Relaxed structures: CdZn7Te8

One point defect at a time was put into CdZn7Te8: Te vacancy (site 4 of 8); Te vacancy (site 8 of 8). The perfect cell has 48 atoms. Its lattice was held, and the atoms relaxed.

A neutral Te vacancy (site 4 of 8) in CdZn7Te8 (P3m1), 48-atom cell, relaxed in HSE06:
{"group": "P31m", "cell": {"a": 7.568, "c": 28.826}, "sites": [["Cd", "3c", 0, 0.7551, 0.5029], ["Te", "1a", 0, 0, 0.0308], ["Te", "1a", 0, 0, 0.2766], ["Te", "1a", 0, 0, 0.7812], ["Te", "2b", "1/3", "2/3", 0.0303], ["Te", "2b", "1/3", "2/3", 0.2803], ["Te", "2b", "1/3", "2/3", 0.5302], ["Te", "2b", "1/3", "2/3", 0.7822], ["Te", "3c", 0, 0.6588, 0.6573], ["Te", "3c", 0, 0.6656, 0.1548], ["Te", "3c", 0, 0.6671, 0.9062], ["Te", "3c", 0, 0.6733, 0.4036], ["Zn", "1a", 0, 0, 0.1246], ["Zn", "1a", 0, 0, 0.3687], ["Zn", "1a", 0, 0, 0.6466], ["Zn", "1a", 0, 0, 0.8752], ["Zn", "2b", "1/3", "2/3", 0.1238], ["Zn", "2b", "1/3", "2/3", 0.3747], ["Zn", "2b", "1/3", "2/3", 0.6204], ["Zn", "2b", "1/3", "2/3", 0.8757], ["Zn", "3c", 0, 0.6637, 0.2484], ["Zn", "3c", 0, 0.6642, 0.751], ["Zn", "3c", 0, 0.6672, 0.9998]]}

A neutral Te vacancy (site 4 of 8) in CdZn7Te8 (P3m1), 48-atom cell, relaxed in PBEsol:
{"group": "P31m", "cell": {"a": 7.467, "c": 28.48}, "sites": [["Cd", "3c", 0, 0.7606, 0.504], ["Te", "1a", 0, 0, 0.0311], ["Te", "1a", 0, 0, 0.2767], ["Te", "1a", 0, 0, 0.7809], ["Te", "2b", "1/3", "2/3", 0.0304], ["Te", "2b", "1/3", "2/3", 0.2812], ["Te", "2b", "1/3", "2/3", 0.5295], ["Te", "2b", "1/3", "2/3", 0.7818], ["Te", "3c", 0, 0.658, 0.6566], ["Te", "3c", 0, 0.6653, 0.1552], ["Te", "3c", 0, 0.6671, 0.906], ["Te", "3c", 0, 0.6741, 0.4045], ["Zn", "1a", 0, 0, 0.1249], ["Zn", "1a", 0, 0, 0.3687], ["Zn", "1a", 0, 0, 0.6446], ["Zn", "1a", 0, 0, 0.8747], ["Zn", "2b", "1/3", "2/3", 0.1238], ["Zn", "2b", "1/3", "2/3", 0.3756], ["Zn", "2b", "1/3", "2/3", 0.62], ["Zn", "2b", "1/3", "2/3", 0.8752], ["Zn", "3c", 0, 0.6631, 0.2487], ["Zn", "3c", 0, 0.6648, 0.7503], ["Zn", "3c", 0, 0.6673, 0.9996]]}

A neutral Te vacancy (site 4 of 8) in CdZn7Te8 (P3m1), 48-atom cell, relaxed in r2SCAN:
{"group": "P31m", "cell": {"a": 7.528, "c": 28.734}, "sites": [["Cd", "3c", 0, 0.7596, 0.5035], ["Te", "1a", 0, 0, 0.0309], ["Te", "1a", 0, 0, 0.2766], ["Te", "1a", 0, 0, 0.7813], ["Te", "2b", "1/3", "2/3", 0.0303], ["Te", "2b", "1/3", "2/3", 0.2804], ["Te", "2b", "1/3", "2/3", 0.5303], ["Te", "2b", "1/3", "2/3", 0.7821], ["Te", "3c", 0, 0.6589, 0.6572], ["Te", "3c", 0, 0.6655, 0.1548], ["Te", "3c", 0, 0.6671, 0.9062], ["Te", "3c", 0, 0.6734, 0.4038], ["Zn", "1a", 0, 0, 0.1246], ["Zn", "1a", 0, 0, 0.3686], ["Zn", "1a", 0, 0, 0.6462], ["Zn", "1a", 0, 0, 0.8751], ["Zn", "2b", "1/3", "2/3", 0.1237], ["Zn", "2b", "1/3", "2/3", 0.3748], ["Zn", "2b", "1/3", "2/3", 0.6204], ["Zn", "2b", "1/3", "2/3", 0.8755], ["Zn", "3c", 0, 0.6636, 0.2484], ["Zn", "3c", 0, 0.6645, 0.7508], ["Zn", "3c", 0, 0.6672, 0.9997]]}

A neutral Te vacancy (site 8 of 8) in CdZn7Te8 (P3m1), 48-atom cell, relaxed in HSE06:
47
Lattice="6.5543 -3.7842 0 -6.5543 -3.7842 0 0 0 -28.8255" pbc="T T T"
Zn 2.237 -1.881 -28.632
Zn -1.622 -0.997 -28.632
Te 0.163 -5.14 -26.432
Te -2.04 -1.339 -26.102
Te 2.324 -1.348 -26.102
Zn -1.931 -6.331 -25.302
Zn 0.148 -2.731 -25.302
Zn -4.354 -2.531 -25.302
Te -2.067 -6.355 -22.628
Te -4.273 -2.578 -22.633
Te 0.101 -2.601 -22.628
Zn 0.102 -5.104 -21.704
Zn -2.083 -1.316 -21.744
Zn 2.282 -1.322 -21.744
Te -4.325 -5.07 -19.067
Te -2.141 -1.287 -19.067
Te 0.046 -5.072 -19.041
Zn -4.326 -2.548 -18.163
Zn 0.04 -2.542 -18.17
Zn 4.406 -2.548 -18.17
Te -2.208 -6.292 -15.506
Te 2.159 -6.292 -15.497
Te -0.025 -2.51 -15.506
Cd -0.033 -5.026 -14.325
Cd 4.343 -5.027 -14.335
Cd 2.156 -1.248 -14.335
Te -0.127 -4.972 -11.493
Te 4.255 -4.975 -11.508
Te 2.066 -1.198 -11.508
Zn 2.064 -6.237 -10.633
Zn 4.237 -2.457 -10.593
Zn -0.124 -2.441 -10.593
Te 2.014 -6.208 -7.967
Te -0.167 -2.399 -7.916
Te 4.179 -2.44 -7.916
Zn -0.175 -4.944 -7.104
Zn 4.167 -4.97 -7.001
Zn -4.536 -4.908 -7.001
Te -0.23 -4.913 -4.453
Te 4.072 -4.987 -4.314
Te -4.569 -4.817 -4.314
Zn -0.184 -2.372 -3.611
Zn 4.146 -2.439 -3.611
Zn 1.838 -6.107 -3.126
Te -2.07 -6.279 -0.942
Zn 0.731 -5.468 -0.933
Te 0.034 -2.636 -0.942

A neutral Te vacancy (site 8 of 8) in CdZn7Te8 (P3m1), 48-atom cell, relaxed in PBEsol:
47
Lattice="6.4662 -3.7333 0 -6.4662 -3.7333 0 0 0 -28.48" pbc="T T T"
Zn 2.192 -1.819 -28.327
Zn -1.639 -0.989 -28.327
Te 0.179 -5.081 -26.198
Te -4.165 -5.056 -25.811
Te -2.014 -1.331 -25.811
Zn -1.898 -6.252 -25.049
Zn 0.155 -2.696 -25.049
Zn -4.29 -2.501 -25.018
Te -2.029 -6.268 -22.4
Te 0.103 -2.575 -22.4
Te -4.217 -2.543 -22.385
Zn 0.101 -5.036 -21.459
Zn -2.048 -1.298 -21.518
Zn 2.255 -1.311 -21.518
Te -2.109 -1.271 -18.869
Te 2.202 -1.271 -18.869
Te 0.048 -5.005 -18.83
Zn -4.261 -2.517 -17.963
Zn 0.042 -2.506 -17.971
Zn 4.347 -2.517 -17.971
Te 2.13 -6.208 -15.329
Te -0.024 -2.475 -15.34
Te 4.287 -2.474 -15.34
Cd -0.034 -4.958 -14.14
Cd 4.286 -4.959 -14.149
Cd 2.127 -1.233 -14.149
Te 4.203 -4.907 -11.353
Te 2.041 -1.187 -11.353
Te -0.127 -4.905 -11.338
Zn 2.039 -6.155 -10.496
Zn -0.119 -2.409 -10.435
Zn 4.182 -2.425 -10.435
Te 1.991 -6.127 -7.863
Te -0.163 -2.367 -7.786
Te 4.123 -2.409 -7.786
Zn -0.162 -4.884 -6.992
Zn 4.106 -4.909 -6.879
Zn -4.473 -4.834 -6.879
Te -0.21 -4.857 -4.369
Te 3.985 -4.928 -4.224
Te -4.517 -4.721 -4.224
Zn 4.082 -2.397 -3.568
Zn -0.193 -2.337 -3.568
Zn 1.791 -6.012 -2.964
Te -2.027 -6.165 -0.939
Te 0.015 -2.629 -0.939
Zn 0.726 -5.397 -0.783

A neutral Te vacancy (site 8 of 8) in CdZn7Te8 (P3m1), 48-atom cell, relaxed in r2SCAN:
47
Lattice="6.5196 -3.7641 0 -6.5196 -3.7641 0 0 0 -28.7341" pbc="T T T"
Zn 2.226 -1.865 -28.549
Zn -1.618 -0.995 -28.549
Te 0.171 -5.117 -26.364
Te -2.028 -1.337 -26.031
Te 2.317 -1.339 -26.031
Zn -1.917 -6.301 -25.236
Zn 0.152 -2.718 -25.236
Zn -4.326 -2.521 -25.225
Te -2.049 -6.324 -22.573
Te -4.246 -2.567 -22.571
Te 0.106 -2.591 -22.573
Zn -2.066 -1.311 -21.687
Zn 2.276 -1.32 -21.687
Zn 0.105 -5.079 -21.645
Te 0.052 -5.049 -18.996
Te -2.124 -1.284 -19.022
Te 2.223 -1.283 -19.022
Zn -4.296 -2.538 -18.118
Zn 0.046 -2.532 -18.126
Zn 4.389 -2.538 -18.126
Te -2.193 -6.261 -15.477
Te 2.151 -6.261 -15.467
Te -0.02 -2.499 -15.477
Cd -0.03 -5.002 -14.269
Cd 4.325 -5.003 -14.28
Cd 2.148 -1.244 -14.28
Te 4.227 -4.944 -11.457
Te 2.049 -1.189 -11.457
Te -0.134 -4.941 -11.441
Zn 2.047 -6.201 -10.586
Zn -0.129 -2.423 -10.54
Zn 4.207 -2.44 -10.54
Te 1.999 -6.173 -7.933
Te -0.171 -2.383 -7.876
Te 4.151 -2.424 -7.876
Zn -0.177 -4.917 -7.071
Zn -4.517 -4.876 -6.96
Zn 4.138 -4.943 -6.96
Te -0.227 -4.887 -4.433
Te 4.036 -4.961 -4.286
Te -4.551 -4.779 -4.286
Zn -0.19 -2.357 -3.6
Zn 4.119 -2.421 -3.6
Zn 1.814 -6.066 -3.065
Te -2.055 -6.246 -0.945
Zn 0.718 -5.433 -0.915
Te 0.035 -2.625 -0.945
